Relaxed structures: FeIn2S4

Films of FeIn2S4 with (101) faces were cut to different thicknesses. Each has the bulk's composition, and bare surfaces. Indices refer to the conventional cell of the ordered crystal (I-42m). The in-plane lattice was held at the bulk's, and all atoms relaxed.

The (101) surface of FeIn2S4 (I-42m), 4.9 Å film, spin-polarized, relaxed in PBEsol:
7
Lattice="6.6489 -0.0001 0 -2.3319 5.0569 0 0 0 16.5074" pbc="T T F"
S 0.746 4.787 6.524
S 0.156 1.167 7.598
In -0.633 3.38 8.196
Fe 2.341 1.055 8.254
In 2.504 4.827 8.311
S 3.674 2.79 8.909
S 0.539 4.691 9.983

The (101) surface of FeIn2S4 (I-42m), 9.9 Å film, spin-polarized, relaxed in PBEsol:
14
Lattice="6.6489 -0.0001 0 -2.3319 5.0569 0 0 0 21.4485" pbc="T T F"
S 0.783 5.029 6.355
In 2.837 4.748 7.492
S 0.17 1.525 7.575
Fe 2.264 0.901 8.153
S 3.243 2.81 8.908
In -0.99 2.631 9.483
S 0.229 4.689 10.031
S 5.613 1.039 11.417
In 1.32 0.63 11.966
S 2.753 2.584 12.54
Fe 4.84 2.088 13.296
S -0.924 4.087 13.874
In 1.542 4.15 13.957
S 4.994 0.839 15.094

The (101) surface of FeIn2S4 (I-42m), 14.8 Å film, spin-polarized, relaxed in PBEsol:
21
Lattice="6.6489 -0.0001 0 -2.3319 5.0569 0 0 0 26.3897" pbc="T T F"
S 0.756 5.022 6.356
In 2.802 4.746 7.513
S 0.128 1.531 7.571
Fe 2.225 0.902 8.142
S 3.218 2.802 8.912
In -1.012 2.619 9.504
S 0.2 4.689 10.013
S 5.594 1.036 11.428
In 1.333 0.615 11.972
S 2.595 2.679 12.52
Fe 4.678 2.119 13.195
S -1.044 4.067 13.869
In 1.345 3.687 14.418
S 4.907 0.72 14.962
S 1.314 2.137 16.377
In 3.675 1.714 16.886
S -1.542 3.672 17.478
Fe 0.547 3.195 18.247
S 3.763 0.141 18.819
In 6.23 0.195 18.876
S 0.699 1.93 20.034
